MgCdZnSe3 (P63mc)

MgCdZnSe3 was derived from MgCdZnTe3 (P63mc; itself made from CdTe by substitution) by replacing Te by Se.

We optimised the atoms and lattice with plane-wave r2SCAN in our DFT code, keeping the symmetry. We then ran the hybrid HSE06 (our DFT code) on the result.

Computing times, on virtual CPUs of a shared AMD EPYC server
Method | k-points | One run
r2SCAN (our DFT code) | 7×7×1 | 54 s on 1 CPU
r2SCAN+rVV10 (our DFT code) | 7×7×1 | 36 s on 1 CPU
r2SCAN-L (VASP) | 7×7×1 | not given
N12-SX (VASP) | 4×4×1 | not given
HSE06 (our DFT code) | 4×4×1 | 52 s on 2 CPUs
One run is the wall time to compute the 12-atom cell from scratch, at fixed geometry with those k-points, plus any analysis of its bands, orbitals and charges, which differs between methods.

For the thermal conductivity, force constants were fitted to randomly displaced supercells, with k-meshes of their own, for the phonons' Boltzmann equation with three-phonon, four-phonon and isotope scattering. The crystal is perfect, ordered and at its 0 K volume, and conduction and scattering by electrons are left out. With r2SCAN or PBEsol, half of about 90 measured crystals came within a fifth and nine in ten within a factor of 2, not counting the softest and most anharmonic, for which no value is given. A random alloy can conduct several times less than an ordered one, and tens of times less if its masses differ widely. A learned potential lacks long-range dipole forces, and is typically 10 to 25% from DFT.

Band gap (eV): r2SCAN gives 1.64, HSE06 gives 2.11
Formation energy (eV/atom): r2SCAN gives −1.003
Volume per atom (Å³): r2SCAN gives 25.93
Mean lattice thermal conductivity at 300 K (W/(m K)): r2SCAN gives 5.93

In r2SCAN the gap is direct; the valence edge is mainly Se p; the conduction edge is mainly Zn s and Se s. LDA in the program VASP disagrees on the band gap, giving 0.98 eV. PBEsol in our DFT code disagrees on the band gap, giving 1.02 eV.

At 0 K, r2SCAN finds no imaginary vibration at the zone centre.

The crystal is hexagonal (P63mc). Its primitive cell in extended XYZ format, in Å:
12
Lattice="4.1775 0 0 -2.0888 3.6179 0 0 0 20.5918" pbc="T T T"
Mg 2.089 1.206 3.495
Mg 0 2.412 13.791
Zn 0 2.412 6.824
Zn 2.089 1.206 17.12
Cd 0 2.412 20.585
Cd 2.089 1.206 10.289
Se 0 2.412 2.64
Se 2.089 1.206 6.081
Se 0 2.412 9.279
Se 2.089 1.206 12.936
Se 0 2.412 16.377
Se 2.089 1.206 19.575